Relaxed structures from a DFT study of Ag on Ga's site in GaN (P63mc)

They can include metastable forms and reference structures, such as a clean host or a free molecule. Learned potentials proposed many of the starting structures, and made any amorphous part.

A periodic cell (36 Ga and 36 N atoms), relaxed in r2SCAN:
72
Lattice="9.5516 0 0 4.7758 8.2719 0 0 0 10.3689" pbc="T T T"
Ga 3.187 1.841 0.001
Ga 6.37 1.841 0.001
Ga 9.554 1.841 0.001
Ga 4.779 4.598 0.001
Ga 7.962 4.598 0.001
Ga 11.146 4.598 0.001
Ga 6.37 7.355 0.001
Ga 9.554 7.355 0.001
Ga 12.738 7.355 0.001
N 3.181 1.835 1.954
N 6.365 1.836 1.954
N 9.549 1.836 1.954
N 4.773 4.593 1.954
N 7.957 4.593 1.954
N 11.141 4.593 1.954
N 6.365 7.35 1.954
N 9.549 7.35 1.954
N 12.733 7.35 1.954
Ga 1.589 0.917 2.592
Ga 4.773 0.917 2.592
Ga 7.957 0.917 2.592
Ga 3.181 3.674 2.592
Ga 6.365 3.674 2.592
Ga 9.549 3.674 2.592
Ga 4.773 6.431 2.592
Ga 7.957 6.431 2.592
Ga 11.141 6.431 2.592
N 1.595 0.922 4.545
N 4.779 0.922 4.545
N 7.963 0.922 4.545
N 3.187 3.679 4.545
N 6.371 3.679 4.545
N 9.554 3.679 4.545
N 4.779 6.436 4.545
N 7.963 6.436 4.545
N 11.146 6.436 4.545
Ga 3.187 1.841 5.185
Ga 6.37 1.841 5.185
Ga 9.554 1.841 5.185
Ga 4.779 4.598 5.185
Ga 7.962 4.598 5.185
Ga 11.146 4.598 5.185
Ga 6.37 7.355 5.185
Ga 9.554 7.355 5.185
Ga 12.738 7.355 5.185
N 3.181 1.835 7.138
N 6.365 1.836 7.138
N 9.549 1.836 7.138
N 4.773 4.593 7.138
N 7.957 4.593 7.138
N 11.141 4.593 7.138
N 6.365 7.35 7.138
N 9.549 7.35 7.138
N 12.733 7.35 7.138
Ga 1.589 0.917 7.776
Ga 4.773 0.917 7.776
Ga 7.957 0.917 7.776
Ga 3.181 3.674 7.776
Ga 6.365 3.674 7.776
Ga 9.549 3.674 7.776
Ga 4.773 6.431 7.776
Ga 7.957 6.431 7.776
Ga 11.141 6.431 7.776
N 1.595 0.921 9.729
N 4.779 0.922 9.729
N 7.963 0.921 9.73
N 3.187 3.679 9.73
N 6.371 3.679 9.729
N 9.554 3.679 9.73
N 4.779 6.436 9.73
N 7.963 6.436 9.729
N 11.146 6.436 9.729

A periodic cell (1 Ag, 35 Ga and 36 N atoms, charge -2), relaxed in r2SCAN:
72
Lattice="9.5516 0 0 4.7758 8.2719 0 0 0 10.3689" pbc="T T T"
Ag 9.583 1.866 0.136
N 4.778 4.593 1.948
N 9.554 7.351 1.942
N 3.186 1.832 1.952
N 6.37 1.833 1.95
N 7.965 4.595 1.953
N 11.143 4.595 1.952
N 6.373 7.353 1.954
N 12.735 7.353 1.951
N 9.554 1.834 2.339
Ga 1.601 0.913 2.625
Ga 4.779 0.918 2.572
Ga 7.956 0.914 2.623
Ga 3.179 3.67 2.574
Ga 6.377 3.67 2.575
Ga 9.554 3.68 2.623
Ga 4.778 6.44 2.574
Ga 7.962 6.432 2.572
Ga 11.146 6.432 2.572
N 4.783 0.917 4.529
N 3.193 3.679 4.53
N 6.371 3.678 4.53
N 4.781 6.432 4.53
N 7.968 6.436 4.529
N 11.147 6.438 4.529
N 1.632 0.902 4.59
N 7.936 0.903 4.588
N 9.559 3.716 4.589
Ga 9.559 1.84 5.142
Ga 3.203 1.842 5.189
Ga 6.363 1.84 5.188
Ga 4.782 4.597 5.18
Ga 7.958 4.605 5.187
Ga 11.158 4.607 5.187
Ga 6.378 7.344 5.188
Ga 12.737 7.345 5.188
Ga 9.557 7.354 5.184
N 3.204 1.849 7.12
N 6.352 1.848 7.119
N 9.554 1.837 7.105
N 4.778 4.593 7.13
N 7.941 4.603 7.117
N 11.167 4.602 7.118
N 6.367 7.327 7.117
N 12.74 7.329 7.119
N 9.555 7.35 7.138
Ga 1.599 0.913 7.762
Ga 4.778 0.923 7.801
Ga 7.957 0.914 7.762
Ga 3.185 3.674 7.78
Ga 6.372 3.673 7.779
Ga 9.553 3.682 7.76
Ga 4.778 6.433 7.779
Ga 7.957 6.429 7.801
Ga 11.151 6.428 7.801
N 1.799 0.802 9.617
N 7.788 0.817 9.621
N 9.556 3.92 9.612
N 4.787 0.931 9.741
N 3.196 3.681 9.73
N 6.369 3.681 9.728
N 4.783 6.43 9.728
N 7.961 6.433 9.738
N 11.161 6.434 9.741
Ga 6.397 1.827 10.35
Ga 9.559 7.354 10.343
Ga 3.176 1.826 10.352
Ga 4.782 4.598 10.359
Ga 7.984 4.591 10.353
Ga 11.132 4.592 10.352
Ga 6.377 7.374 10.353
Ga 12.743 7.38 10.35

A periodic cell (1 Ag, 35 Ga and 36 N atoms, atomic moments summing to 1.6 μB), relaxed in r2SCAN:
72
Lattice="9.5516 0 0 4.7758 8.2719 0 0 0 10.3689" pbc="T T T"
Ga 6.368 1.849 0.006
Ag 9.575 1.821 0.031
Ga 7.949 4.617 0.016
Ga 11.168 4.609 0.016
Ga 12.746 7.323 0.005
N 3.183 1.842 1.946
N 4.776 4.597 1.949
N 6.367 7.364 1.948
N 9.555 7.357 1.946
N 6.37 1.844 1.953
N 7.956 4.611 1.964
N 11.147 4.609 1.962
N 12.741 7.366 1.953
N 9.541 1.888 2.178
Ga 1.601 0.925 2.607
Ga 4.776 0.922 2.582
Ga 7.946 0.924 2.624
Ga 3.183 3.68 2.591
Ga 6.37 3.683 2.594
Ga 9.549 3.729 2.643
Ga 4.779 6.437 2.585
Ga 7.96 6.449 2.59
Ga 11.147 6.447 2.591
N 4.783 0.921 4.532
N 3.19 3.683 4.54
N 6.373 3.682 4.544
N 4.781 6.432 4.533
N 7.968 6.439 4.539
N 11.149 6.44 4.541
N 1.605 0.919 4.561
N 7.958 0.918 4.575
N 9.559 3.704 4.59
Ga 3.198 1.845 5.174
Ga 6.365 1.846 5.182
Ga 9.56 1.849 5.177
Ga 4.781 4.598 5.184
Ga 7.958 4.608 5.193
Ga 11.158 4.608 5.193
Ga 6.373 7.346 5.172
Ga 12.743 7.346 5.178
Ga 9.558 7.358 5.182
N 3.201 1.84 7.115
N 6.364 1.839 7.126
N 9.56 1.827 7.141
N 4.779 4.585 7.136
N 7.957 4.591 7.138
N 11.155 4.591 7.139
N 6.37 7.322 7.109
N 9.556 7.347 7.135
N 12.742 7.328 7.12
Ga 1.619 0.892 7.727
Ga 7.955 0.9 7.726
Ga 4.779 0.915 7.769
Ga 3.188 3.667 7.775
Ga 6.371 3.671 7.776
Ga 9.555 3.673 7.761
Ga 4.782 6.423 7.769
Ga 7.963 6.428 7.776
Ga 11.147 6.427 7.774
N 1.761 0.799 9.625
N 7.822 0.818 9.646
N 4.791 0.918 9.722
N 3.189 3.672 9.73
N 6.375 3.677 9.731
N 9.553 3.856 9.692
N 4.785 6.423 9.726
N 7.976 6.429 9.723
N 11.149 6.434 9.726
Ga 3.194 1.834 10.363
Ga 4.78 4.589 10.367
Ga 6.386 7.329 10.362
Ga 9.556 7.352 10.362

A periodic cell (1 Ag, 35 Ga and 36 N atoms, charge +2, atomic moments summing to 1.5 μB), relaxed in r2SCAN:
72
Lattice="9.5516 0 0 4.7758 8.2719 0 0 0 10.3689" pbc="T T T"
Ga 3.228 1.873 0.021
Ga 6.34 1.868 0.019
Ga 4.788 4.603 0.004
Ga 7.939 4.625 0.016
Ga 11.194 4.615 0.02
Ga 6.384 7.316 0.016
Ga 12.745 7.312 0.018
Ga 9.558 7.355 0.004
N 9.556 7.351 1.948
N 3.192 1.838 1.954
N 6.37 1.839 1.954
N 4.781 4.593 1.95
N 7.963 4.595 1.954
N 11.152 4.595 1.954
N 6.374 7.348 1.954
N 12.741 7.348 1.954
N 9.559 1.835 2.12
Ga 1.636 0.891 2.619
Ga 4.78 0.911 2.597
Ga 7.923 0.892 2.624
Ga 3.192 3.676 2.601
Ga 6.368 3.677 2.6
Ga 9.554 3.719 2.621
Ga 4.781 6.426 2.599
Ga 7.968 6.433 2.598
Ga 11.142 6.433 2.596
N 4.783 0.92 4.541
N 3.195 3.682 4.544
N 6.374 3.682 4.544
N 4.785 6.435 4.542
N 7.968 6.438 4.543
N 11.15 6.438 4.54
N 1.604 0.92 4.561
N 7.963 0.92 4.563
N 9.559 3.685 4.562
Ga 3.202 1.849 5.178
Ga 6.367 1.849 5.179
Ga 9.561 1.843 5.182
Ga 4.785 4.601 5.188
Ga 7.96 4.605 5.183
Ga 11.163 4.605 5.181
Ga 6.376 7.348 5.182
Ga 12.745 7.345 5.179
Ga 9.56 7.357 5.183
N 3.191 1.842 7.127
N 6.359 1.843 7.128
N 9.55 1.834 7.146
N 4.779 4.593 7.137
N 7.953 4.597 7.132
N 11.154 4.596 7.129
N 6.368 7.343 7.131
N 12.738 7.338 7.126
N 9.554 7.35 7.133
Ga 1.605 0.91 7.724
Ga 7.941 0.904 7.717
Ga 9.553 3.687 7.725
Ga 4.775 0.913 7.761
Ga 3.189 3.675 7.771
Ga 6.366 3.675 7.772
Ga 4.777 6.427 7.77
Ga 7.963 6.432 7.768
Ga 11.141 6.43 7.763
N 7.82 0.839 9.666
N 1.735 0.85 9.674
N 4.779 0.915 9.717
N 3.199 3.684 9.725
N 6.376 3.682 9.727
N 9.564 3.838 9.667
N 4.785 6.438 9.726
N 7.974 6.441 9.719
N 11.143 6.437 9.718
Ag 9.535 1.828 10.363

A periodic cell (1 Ag, 35 Ga and 36 N atoms, charge -1, atomic moments summing to 0.8 μB), relaxed in r2SCAN:
72
Lattice="9.5516 0 0 4.7758 8.2719 0 0 0 10.3689" pbc="T T T"
Ag 9.549 1.829 0.083
N 6.38 1.835 1.95
N 4.777 4.593 1.95
N 9.556 7.352 1.945
N 3.188 1.832 1.95
N 7.965 4.598 1.956
N 11.144 4.599 1.951
N 6.374 7.352 1.956
N 12.742 7.36 1.951
N 9.567 1.845 2.272
Ga 1.606 0.911 2.632
Ga 4.783 0.918 2.578
Ga 7.966 0.919 2.63
Ga 3.179 3.672 2.581
Ga 6.376 3.676 2.583
Ga 9.554 3.69 2.631
Ga 4.781 6.437 2.583
Ga 7.964 6.434 2.583
Ga 11.149 6.435 2.578
N 4.785 0.919 4.532
N 3.192 3.679 4.534
N 6.371 3.679 4.535
N 4.782 6.432 4.535
N 7.969 6.437 4.535
N 11.15 6.439 4.532
N 1.628 0.905 4.589
N 7.946 0.909 4.588
N 9.559 3.713 4.588
Ga 9.565 1.845 5.147
Ga 3.202 1.843 5.188
Ga 6.364 1.843 5.183
Ga 4.78 4.597 5.181
Ga 7.958 4.606 5.187
Ga 11.157 4.607 5.188
Ga 6.377 7.344 5.187
Ga 12.74 7.345 5.183
Ga 9.558 7.355 5.181
N 3.2 1.845 7.126
N 6.355 1.847 7.123
N 9.558 1.839 7.114
N 4.775 4.59 7.134
N 7.942 4.601 7.12
N 11.161 4.6 7.125
N 6.367 7.329 7.121
N 12.74 7.332 7.122
N 9.554 7.35 7.135
Ga 7.961 0.916 7.718
Ga 1.601 0.908 7.751
Ga 4.777 0.919 7.781
Ga 3.182 3.673 7.779
Ga 6.37 3.677 7.776
Ga 9.549 3.687 7.757
Ga 4.78 6.429 7.775
Ga 7.958 6.429 7.789
Ga 11.147 6.428 7.783
N 1.76 0.801 9.636
N 7.823 0.834 9.62
N 9.538 3.884 9.636
N 4.794 0.923 9.73
N 3.186 3.676 9.732
N 6.37 3.684 9.729
N 4.785 6.427 9.729
N 7.967 6.439 9.731
N 11.159 6.446 9.73
Ga 3.182 1.829 10.362
Ga 6.38 1.85 10.364
Ga 4.776 4.593 10.366
Ga 7.971 4.61 10.364
Ga 11.133 4.599 10.36
Ga 6.384 7.349 10.366
Ga 9.556 7.352 10.356
Ga 12.751 7.351 10.365

A periodic cell (1 Ag, 35 Ga and 36 N atoms, charge +1, atomic moments summing to 2.4 μB), relaxed in r2SCAN:
72
Lattice="9.5516 0 0 4.7758 8.2719 0 0 0 10.3689" pbc="T T T"
Ag 9.543 1.835 0.005
Ga 3.226 1.868 0.018
Ga 6.338 1.864 0.015
Ga 4.787 4.602 0.001
Ga 7.939 4.622 0.011
Ga 11.189 4.615 0.016
Ga 6.382 7.316 0.013
Ga 12.741 7.312 0.015
Ga 9.555 7.353 0.001
N 4.781 4.594 1.949
N 9.557 7.351 1.948
N 3.192 1.839 1.956
N 6.37 1.839 1.954
N 7.963 4.594 1.954
N 11.152 4.593 1.955
N 6.374 7.348 1.954
N 12.74 7.348 1.954
N 9.557 1.833 2.137
Ga 1.636 0.895 2.622
Ga 4.781 0.912 2.596
Ga 7.925 0.894 2.624
Ga 3.194 3.678 2.6
Ga 6.369 3.678 2.598
Ga 9.556 3.717 2.623
Ga 4.782 6.428 2.597
Ga 7.969 6.434 2.595
Ga 11.143 6.434 2.595
N 4.782 0.92 4.541
N 3.194 3.681 4.544
N 6.373 3.681 4.543
N 4.784 6.434 4.542
N 7.967 6.437 4.542
N 11.149 6.437 4.541
N 1.603 0.919 4.566
N 7.962 0.919 4.566
N 9.558 3.684 4.567
Ga 3.2 1.847 5.179
Ga 6.365 1.847 5.179
Ga 9.558 1.841 5.184
Ga 4.783 4.599 5.185
Ga 7.957 4.603 5.182
Ga 11.16 4.603 5.181
Ga 6.374 7.345 5.181
Ga 12.742 7.343 5.179
Ga 9.558 7.355 5.182
N 3.192 1.843 7.128
N 6.36 1.844 7.128
N 9.552 1.835 7.15
N 4.779 4.594 7.136
N 7.954 4.598 7.131
N 11.156 4.596 7.129
N 6.37 7.343 7.131
N 12.739 7.34 7.126
N 9.555 7.351 7.134
Ga 1.608 0.912 7.726
Ga 7.943 0.907 7.721
Ga 9.555 3.69 7.725
Ga 4.777 0.916 7.762
Ga 3.191 3.678 7.769
Ga 6.368 3.677 7.77
Ga 4.779 6.43 7.768
Ga 7.965 6.434 7.768
Ga 11.144 6.432 7.763
N 1.747 0.846 9.672
N 7.808 0.833 9.665
N 4.779 0.915 9.719
N 3.199 3.684 9.726
N 6.376 3.681 9.726
N 9.566 3.848 9.664
N 4.785 6.438 9.725
N 7.973 6.439 9.719
N 11.143 6.436 9.719

A periodic cell (1 Ag, 69 Ga and 70 N atoms, charge -2), relaxed in r2SCAN:
140
Lattice="9.5516 5.5146 -5.1844 3.1839 11.0292 5.1844 11.1435 -2.7573 5.1844" pbc="T T T"
N 7.952 4.589 -3.226
N 11.148 4.592 -3.225
N 9.55 7.352 -2.868
Ga 6.369 3.674 -2.591
Ga 9.55 3.692 -2.596
Ga 7.952 6.43 -2.565
Ga 11.148 6.43 -2.562
N 6.368 3.672 -0.633
N 9.546 3.681 -0.638
N 12.723 3.674 -0.646
N 15.872 3.679 -0.638
N 7.926 6.414 -0.587
N 11.177 6.41 -0.585
N 14.33 6.434 -0.632
N 9.548 9.231 -0.586
N 12.729 9.187 -0.631
N 11.146 11.95 -0.632
Ga 9.551 7.353 -0.054
Ga 3.189 1.827 -0.004
Ga 6.388 1.838 0.009
Ga 9.555 1.842 -0.008
Ga 12.745 1.841 -0.011
Ga 4.772 4.593 0.001
Ga 7.953 4.59 0.018
Ga 11.141 4.583 0.018
Ga 14.309 4.592 0.002
Ga 17.511 4.581 -0.007
Ga 12.741 7.35 0.014
Ga 15.927 7.349 0
Ga 6.359 7.351 0.018
Ga 7.948 10.114 0.018
Ga 11.143 10.116 0.014
Ga 14.318 10.105 0
Ga 12.736 12.876 0
N 9.537 1.844 1.927
N 12.755 1.847 1.925
N 9.552 7.354 1.935
N 4.775 -0.918 1.951
N 3.192 1.835 1.963
N 6.371 1.842 1.963
N 15.925 1.842 1.953
N 1.592 4.605 1.963
N 4.773 4.595 1.959
N 7.958 4.592 1.969
N 11.141 4.583 1.97
N 14.321 4.6 1.954
N 17.502 4.594 1.958
N 6.362 7.355 1.97
N 12.741 7.357 1.967
N 15.923 7.355 1.954
N 19.101 7.36 1.959
N 7.947 10.115 1.97
N 11.149 10.114 1.967
N 14.326 10.11 1.952
N 17.507 10.116 1.954
N 9.552 12.861 1.954
N 12.738 12.871 1.954
N 15.921 12.862 1.955
Ga 4.776 0.92 2.595
Ga 7.967 0.916 2.593
Ga 11.147 0.933 2.589
Ga 14.328 0.921 2.59
Ga 3.171 3.67 2.591
Ga 6.365 3.677 2.6
Ga 9.549 3.663 2.613
Ga 12.737 3.667 2.609
Ga 15.917 3.681 2.593
Ga 4.774 6.433 2.6
Ga 7.965 6.438 2.588
Ga 11.137 6.431 2.583
Ga 14.332 6.433 2.593
Ga 17.523 6.426 2.588
Ga 20.693 6.44 2.622
Ga 6.354 9.197 2.613
Ga 9.546 9.188 2.583
Ga 12.737 9.193 2.6
Ga 15.92 9.192 2.592
Ga 19.103 9.189 2.587
Ga 14.328 11.949 2.592
Ga 7.952 11.956 2.609
Ga 11.144 11.954 2.594
Ga 17.518 11.953 2.591
Ga 15.917 14.708 2.586
N 9.334 -1.965 4.448
N 11.148 1.183 4.442
N 5.007 11.82 4.443
N 7.956 0.922 4.544
N 14.335 0.923 4.544
N 7.963 6.436 4.545
N 11.143 6.435 4.537
N 14.338 6.444 4.537
N 17.513 6.427 4.547
N 3.185 9.185 4.544
N 9.553 9.188 4.537
N 12.738 9.192 4.544
N 15.924 9.195 4.538
N 19.095 9.181 4.539
N 14.333 11.949 4.539
N 20.674 11.906 4.547
N 11.158 11.951 4.537
N 17.516 11.951 4.533
N 6.361 3.679 4.554
N 9.525 3.71 4.558
N 12.765 3.718 4.555
N 15.916 3.678 4.551
N 4.775 6.426 4.554
N 6.385 9.151 4.558
N 8.011 11.953 4.556
Ga 9.565 1.841 5.18
Ga 12.728 1.848 5.181
Ga 7.954 4.606 5.185
Ga 11.144 4.59 5.178
Ga 14.337 4.613 5.193
Ga 6.374 7.343 5.186
Ga 12.737 7.348 5.173
Ga 9.556 7.356 5.182
Ga 15.925 7.355 5.176
Ga 4.785 10.121 5.18
Ga 7.955 10.114 5.178
Ga 11.14 10.114 5.173
Ga 14.33 10.111 5.191
Ga 17.518 10.118 5.174
Ga 20.683 10.096 5.186
Ga 19.11 12.872 5.179
Ga 22.274 12.874 5.177
Ag 11.158 -0.909 5.287
N 11.142 4.596 7.135
N 14.331 4.597 7.146
N 12.738 7.337 7.109
N 15.917 7.34 7.111
N 9.556 7.356 7.135
N 11.13 10.121 7.109
N 14.329 10.112 7.127
N 17.527 10.124 7.109
Ga 12.735 3.678 7.779
Ga 11.152 6.435 7.784
Ga 14.328 6.443 7.778
Ga 9.556 9.199 7.784
Ga 12.727 9.187 7.776
Ga 15.933 9.189 7.774

A periodic cell (70 Ga and 70 N atoms), relaxed in r2SCAN:
140
Lattice="9.5516 5.5146 -5.1844 3.1839 11.0292 5.1844 11.1435 -2.7573 5.1844" pbc="T T T"
N 7.959 4.596 -3.23
N 11.144 4.596 -3.232
N 9.552 7.353 -3.232
Ga 6.367 3.677 -2.59
Ga 9.552 3.677 -2.592
Ga 7.96 6.435 -2.592
Ga 11.144 6.435 -2.594
N 1.594 0.919 -0.641
N 6.365 3.674 -0.637
N 9.55 3.675 -0.639
N 12.735 3.675 -0.641
N 15.92 3.676 -0.635
N 7.959 6.432 -0.639
N 11.144 6.433 -0.641
N 14.328 6.433 -0.635
N 9.552 9.19 -0.641
N 12.736 9.19 -0.634
N 11.144 11.947 -0.635
Ga 3.185 1.839 0.002
Ga 6.366 1.837 0.003
Ga 9.549 1.837 -0.003
Ga 12.735 1.838 -0.005
Ga 4.774 4.595 0.002
Ga 7.957 4.594 -0.003
Ga 11.143 4.595 -0.005
Ga 14.325 4.594 0.001
Ga 17.513 4.596 0.002
Ga 6.365 7.352 -0.003
Ga 9.551 7.352 -0.005
Ga 12.734 7.351 0.001
Ga 15.921 7.353 0.002
Ga 7.959 10.11 -0.005
Ga 11.142 10.108 0.001
Ga 14.329 10.11 0.002
Ga 12.737 12.867 0.002
N 12.735 1.839 1.949
N 11.143 4.596 1.949
N 9.552 7.353 1.95
N 7.96 10.111 1.949
N 4.777 -0.918 1.955
N 3.185 1.839 1.955
N 6.367 1.838 1.956
N 9.551 1.839 1.95
N 15.918 1.838 1.955
N 1.593 4.597 1.955
N 4.775 4.596 1.956
N 7.959 4.596 1.95
N 14.327 4.596 1.955
N 17.511 4.596 1.954
N 6.367 7.353 1.95
N 12.735 7.353 1.954
N 15.919 7.353 1.954
N 19.103 7.354 1.952
N 11.143 10.11 1.955
N 14.327 10.11 1.954
N 17.512 10.111 1.952
N 9.551 12.868 1.955
N 12.735 12.868 1.954
N 15.92 12.868 1.952
Ga 4.775 0.919 2.597
Ga 7.96 0.92 2.593
Ga 11.143 0.92 2.589
Ga 14.326 0.919 2.592
Ga 3.184 3.677 2.597
Ga 6.368 3.677 2.593
Ga 9.552 3.677 2.589
Ga 12.734 3.677 2.592
Ga 15.919 3.677 2.594
Ga 4.777 6.434 2.594
Ga 7.96 6.434 2.589
Ga 11.142 6.434 2.592
Ga 14.327 6.434 2.594
Ga 17.511 6.435 2.592
Ga 20.696 6.435 2.591
Ga 6.368 9.192 2.589
Ga 9.55 9.191 2.592
Ga 12.735 9.191 2.594
Ga 15.92 9.192 2.592
Ga 19.104 9.192 2.59
Ga 7.958 11.948 2.592
Ga 11.143 11.949 2.594
Ga 14.328 11.949 2.592
Ga 17.513 11.95 2.59
Ga 15.92 14.707 2.591
N 9.553 -1.838 4.547
N 7.961 0.919 4.547
N 11.146 0.92 4.543
N 14.327 0.918 4.546
N 6.37 3.676 4.547
N 9.554 3.677 4.543
N 12.736 3.676 4.546
N 15.917 3.675 4.547
N 4.778 6.433 4.547
N 7.962 6.434 4.543
N 11.144 6.433 4.546
N 14.325 6.432 4.547
N 17.51 6.433 4.545
N 3.186 9.191 4.547
N 6.37 9.191 4.543
N 9.552 9.19 4.546
N 12.733 9.189 4.547
N 15.918 9.19 4.545
N 19.104 9.19 4.543
N 7.96 11.948 4.546
N 11.141 11.946 4.547
N 14.326 11.947 4.545
N 17.512 11.948 4.543
N 20.696 11.948 4.55
Ga 11.146 -0.918 5.183
Ga 9.554 1.839 5.183
Ga 12.736 1.839 5.186
Ga 7.962 4.596 5.183
Ga 11.145 4.596 5.186
Ga 14.326 4.595 5.187
Ga 6.37 7.354 5.183
Ga 9.553 7.353 5.186
Ga 12.735 7.352 5.187
Ga 15.917 7.352 5.181
Ga 4.779 10.111 5.183
Ga 7.961 10.111 5.186
Ga 11.143 10.109 5.187
Ga 14.325 10.109 5.181
Ga 17.511 10.11 5.18
Ga 20.694 10.109 5.186
Ga 19.102 12.866 5.186
Ga 22.289 12.868 5.186
N 11.145 4.597 7.139
N 14.327 4.596 7.14
N 9.553 7.354 7.139
N 12.735 7.353 7.14
N 15.919 7.353 7.135
N 11.143 10.11 7.14
N 14.327 10.111 7.135
N 17.511 10.111 7.134
Ga 12.736 3.677 7.782
Ga 11.144 6.434 7.782
Ga 14.328 6.435 7.778
Ga 9.552 9.191 7.782
Ga 12.736 9.192 7.778
Ga 15.919 9.192 7.773

A periodic cell (1 Ag, 69 Ga and 70 N atoms, atomic moments summing to 1.6 μB), relaxed in r2SCAN:
140
Lattice="9.5516 5.5146 -5.1844 3.1839 11.0292 5.1844 11.1435 -2.7573 5.1844" pbc="T T T"
N 7.96 4.599 -3.226
N 11.144 4.6 -3.235
N 9.524 7.391 -3.01
Ga 6.368 3.675 -2.586
Ga 9.555 3.682 -2.59
Ga 7.931 6.43 -2.556
Ga 11.15 6.434 -2.581
N 6.371 3.673 -0.633
N 9.552 3.676 -0.637
N 12.732 3.676 -0.642
N 15.906 3.676 -0.638
N 7.946 6.424 -0.606
N 11.148 6.428 -0.623
N 14.325 6.433 -0.635
N 9.548 9.216 -0.594
N 12.731 9.188 -0.632
N 11.147 11.949 -0.629
Ga 3.205 1.824 -0.008
Ga 6.385 1.837 0.01
Ga 9.558 1.838 -0.003
Ga 12.741 1.84 -0.007
Ga 4.779 4.59 0.006
Ga 7.96 4.588 0.013
Ga 11.142 4.591 0.004
Ga 14.317 4.595 0.002
Ga 17.492 4.605 0.012
Ga 6.361 7.351 0.013
Ga 9.548 7.358 -0.007
Ga 12.734 7.353 0.008
Ga 15.914 7.354 0.004
Ga 7.948 10.119 0.019
Ga 11.147 10.116 0.018
Ga 14.323 10.105 0.005
Ga 12.742 12.863 0.005
N 9.551 1.839 1.948
N 12.742 1.841 1.946
N 4.777 -0.918 1.953
N 3.183 1.838 1.951
N 6.371 1.838 1.962
N 15.922 1.839 1.958
N 1.591 4.602 1.969
N 4.774 4.591 1.958
N 7.96 4.591 1.962
N 11.143 4.593 1.957
N 14.324 4.594 1.953
N 17.502 4.598 1.959
N 6.367 7.346 1.961
N 9.553 7.354 1.951
N 12.736 7.354 1.958
N 15.919 7.354 1.956
N 19.094 7.368 1.966
N 7.954 10.113 1.966
N 11.149 10.114 1.967
N 14.327 10.111 1.957
N 17.508 10.118 1.956
N 9.557 12.868 1.957
N 12.739 12.871 1.957
N 15.92 12.867 1.954
Ga 4.775 0.919 2.594
Ga 7.964 0.919 2.595
Ga 11.148 0.921 2.576
Ga 14.328 0.916 2.591
Ga 3.18 3.674 2.6
Ga 6.368 3.676 2.6
Ga 9.552 3.674 2.598
Ga 12.735 3.675 2.597
Ga 15.912 3.675 2.598
Ga 4.777 6.429 2.599
Ga 7.964 6.433 2.592
Ga 11.141 6.433 2.591
Ga 14.326 6.431 2.589
Ga 17.511 6.435 2.598
Ga 20.684 6.479 2.642
Ga 6.366 9.185 2.598
Ga 9.55 9.192 2.592
Ga 12.737 9.191 2.598
Ga 15.92 9.194 2.593
Ga 19.101 9.204 2.596
Ga 14.33 11.949 2.594
Ga 7.962 11.951 2.601
Ga 11.148 11.953 2.598
Ga 17.515 11.956 2.59
Ga 15.92 14.708 2.588
N 4.959 11.819 4.438
N 9.411 -1.93 4.478
N 14.329 0.914 4.548
N 11.132 1.102 4.508
N 9.541 3.698 4.549
N 12.745 3.691 4.55
N 7.969 6.429 4.545
N 11.146 6.433 4.543
N 14.33 6.43 4.536
N 17.515 6.427 4.546
N 3.191 9.18 4.544
N 6.393 9.151 4.547
N 9.559 9.187 4.545
N 15.924 9.19 4.545
N 19.104 9.191 4.545
N 11.156 11.948 4.548
N 14.334 11.947 4.546
N 20.687 11.933 4.547
N 17.515 11.954 4.54
N 7.959 0.921 4.551
N 6.366 3.676 4.553
N 15.918 3.672 4.551
N 4.778 6.424 4.551
N 12.741 9.188 4.55
N 7.997 11.945 4.551
Ag 11.193 -0.94 5.217
Ga 9.526 1.868 5.206
Ga 12.758 1.857 5.206
Ga 7.953 4.604 5.188
Ga 11.144 4.598 5.187
Ga 14.335 4.601 5.192
Ga 6.377 7.335 5.186
Ga 12.739 7.345 5.174
Ga 15.92 7.345 5.17
Ga 9.557 7.353 5.185
Ga 4.802 10.078 5.174
Ga 7.964 10.104 5.181
Ga 11.144 10.111 5.177
Ga 14.332 10.109 5.181
Ga 17.518 10.117 5.172
Ga 20.693 10.101 5.192
Ga 22.289 12.831 5.193
Ga 19.103 12.867 5.189
N 11.146 4.596 7.14
N 14.33 4.591 7.142
N 12.739 7.34 7.123
N 15.92 7.327 7.108
N 9.556 7.356 7.138
N 11.141 10.114 7.129
N 14.338 10.105 7.141
N 17.53 10.12 7.114
Ga 12.735 9.182 7.738
Ga 15.953 9.166 7.737
Ga 12.738 3.683 7.788
Ga 11.146 6.434 7.778
Ga 14.332 6.431 7.773
Ga 9.553 9.194 7.778
